Crystal record: HfTiPdCu (P4mm)

The starting structure is a calculated one from the Alexandria database (agm005210084).

The geometry is from r2SCAN (VASP, 500 eV cutoff) under symmetry constraints. Single-point runs followed with the hybrid HSE06 (VASP). Values from PBEsol (VASP) and the machine-learned potential PET-OMat-S follow a separate relaxation.

Computing times, on virtual CPUs of a shared Intel Xeon server
Method | k-points | One run
r2SCAN (VASP) | 11×11×6 | not given
r2SCAN (GPAW) | 11×11×6 | 2.3 min on 8 CPUs
PBEsol (VASP) | 11×11×6 | not given
MGGAC (VASP) | 11×11×6 | not given
HSE06 (VASP) | 10×10×6 | not given
PET-OMat-S | n/a | under 1 s on 1 CPU
One run is the wall time to compute the 4-atom cell from scratch, at fixed geometry with those k-points, plus any analysis of its bands, orbitals and charges, which differs between methods. HSE06 (VASP) takes its exact exchange from every second k-point along each axis.

HSE06 tends to make a metal's bands too wide and its moments too large, so a GGA is often nearer to measurement. The density of states is a broadened average over interpolated bands, and can be 20% or more from the value at the Fermi level itself.

Formation energy (eV/atom): r2SCAN gives −0.391, PBEsol gives −0.388, PET-OMat-S gives −0.391
Volume per atom (Å³): r2SCAN gives 16.09, PBEsol gives 15.72, PET-OMat-S gives 16.33
Bulk modulus (GPa): PBEsol gives 152, PET-OMat-S gives 133
Density of states at E_F (states/eV per atom): r2SCAN gives 0.53, HSE06 gives 0.40, PBEsol gives 0.54
Shear modulus (GPa): PBEsol gives 66, PET-OMat-S gives 61
Debye temperature from elasticity (K): PBEsol gives 334, PET-OMat-S gives 323
Highest phonon at Γ (cm⁻¹): PBEsol gives 259, PET-OMat-S gives 253

It has no band gap in r2SCAN. It has none in HSE06 either.

At 0 K, PBEsol finds no imaginary vibration at the zone centre.

data_HfTiPdCu
_symmetry_space_group_name_H-M 'P4mm'
_symmetry_Int_Tables_number 99
_cell_length_a 3.233
_cell_length_b 3.233
_cell_length_c 6.159
_cell_angle_alpha 90
_cell_angle_beta 90
_cell_angle_gamma 90
loop_
_atom_site_label
_atom_site_fract_x
_atom_site_fract_y
_atom_site_fract_z
Ti1 0.5 0.5 0.2992
Cu1 0.5 0.5 0.7546
Pd1 0 0 0.5262
Hf1 0 0 0.9982